Monoclinic Mo4S6SeTe from first principles

The starting structure is that of Mo2S3Te (P3m1), with half of the Te replaced by Se in one ordered arrangement.

PBE+D3(BJ): plane-wave DFT (VASP), gave the structure
HSE06@PBE: hybrid DFT (GPAW), at the PBE+D3(BJ) geometry
PET-MAD-S 1.6+D3(BJ): machine-learned potential, relaxed for itself

Computing times, on virtual CPUs of a shared server
Method | k-points | One run
PBE+D3(BJ) (VASP) | 5×8×2 | not given
HSE06@PBE (GPAW) | 3×4×1 | 2.2 min on 2 CPUs
PET-MAD-S 1.6+D3(BJ) | n/a | under 1 s on 1 CPU
One run is the wall time to compute the 12-atom cell from scratch, at fixed geometry with those k-points, plus any analysis of its bands, orbitals and charges, which differs between methods.

The HSE06@PBE k-mesh misses a band edge, which was reached by a step of 0.24 eV along the PBE+D3(BJ) bands. Spin-orbit coupling is left out of the properties listed below, though the crystal holds Te. The formation energy's elemental references include the S8 molecule.

The crystal is monoclinic (Pm). Its primitive cell in POSCAR format:
Mo4S6SeTe
1.0
0 -0.0014 5.5422
3.2049 0 0
0 12.3993 -0.0003
S Se Mo Te
6 1 4 1
Direct
0.1681 0.5 0.8694
0.1664 0.5 0.6195
0.3321 0 0.388
0.6657 0 0.869
0.6671 0 0.6196
0.8342 0.5 0.386
0.3334 0 0.1247
0.3331 0 0.7443
0.1694 0.5 0.2637
0.8336 0.5 0.7448
0.6637 0 0.2645
0.8331 0.5 0.1065

Method | Band gap (eV) | Formation energy (eV/atom) | Volume per atom (Å³) | Bulk modulus (GPa)
PBE+D3(BJ) | 0.52 | −0.850 | 18.35 | n/a
HSE06@PBE | 1.00 | n/a | n/a | n/a
PET-MAD-S 1.6+D3(BJ) | n/a | −0.913 | 19.04 | 54

In PBE+D3(BJ) the gap is indirect; the valence edge is mainly Mo d and S p; the conduction edge is mainly Mo d.

At 0 K, PET-MAD-S 1.6+D3(BJ) finds no imaginary vibration in a supercell of 24 atoms.